Orthorhombic SnPb2STe2 from first principles

This crystal was modelled from SnGe2STe2 (Imm2; itself made from GeTe by substitution) by replacing Ge by Pb.

How was it computed?
We optimised the atoms and lattice with plane-wave r2SCAN in VASP, keeping the symmetry. We then ran the hybrid HSE06 (VASP) on the result. For comparison we relaxed it with PBEsol (VASP) and the machine-learned potential PET-MAD-S 1.6.

Computing times, on virtual CPUs of a shared Intel Xeon server
Method | k-points | One run
r2SCAN (VASP) | 10×10×10 | not given
r2SCAN (GPAW) | 10×10×10 | 19 min on 8 CPUs
PBEsol (VASP) | 10×10×10 | not given
revM06 (VASP) | 4×4×4 | not given
HSE06 (VASP) | 5×5×5 | not given
PET-MAD-S 1.6 | n/a | under 1 s on 1 CPU
One run is the wall time to compute the 6-atom cell from scratch, at fixed geometry with those k-points, plus any analysis of its bands, orbitals and charges, which differs between methods. Semilocal runs correct the energies, forces and stresses of revM06 (VASP) for a coarse k-mesh, and a single run's time leaves them out.

Spin-orbit coupling is left out of the properties listed below, though the crystal holds Pb and Te. The formation energy's elemental references include the S8 molecule.

Where are the atoms?
Orthorhombic, Imm2 (No. 44), with a = 4.435 Å, b = 6.317 Å, c = 13.477 Å
S 2b (1/2, 0, 0.1685)
Pb 2a (0, 0, 0.6634), 2a (0, 0, 0.3080)
Sn 2a (0, 0, 0.0101)
Te 2b (1/2, 0, 0.4997), 2b (0, 1/2, 0.3504)

Sn has 2 S at 3.08 and 4 Te at 3.09 to 3.16 Å.

What is known of its stability?
At 0 K, PET-MAD-S 1.6 finds it unstable, with imaginary vibration at the zone centre (down to 78i cm⁻¹).

What does the calculation predict?
Band gap (eV): r2SCAN gives 0.39, HSE06 gives 0.52, PBEsol gives 0.00
Formation energy (eV/atom): r2SCAN gives −0.443, PBEsol gives −0.369, PET-MAD-S 1.6 gives −0.463
Volume per atom (Å³): r2SCAN gives 31.46, PBEsol gives 29.97, PET-MAD-S 1.6 gives 31.46
Harmonic-mean electron mass (m_e): r2SCAN gives 0.161
Harmonic-mean hole mass (m_e): r2SCAN gives 0.09

In r2SCAN the gap is direct; the valence edge is mainly Te p and Sn s. revM06 typically makes a semiconductor's gap 1.3 eV too wide. The hybrid revM06 in the program VASP disagrees on the band gap, giving 1.73 eV.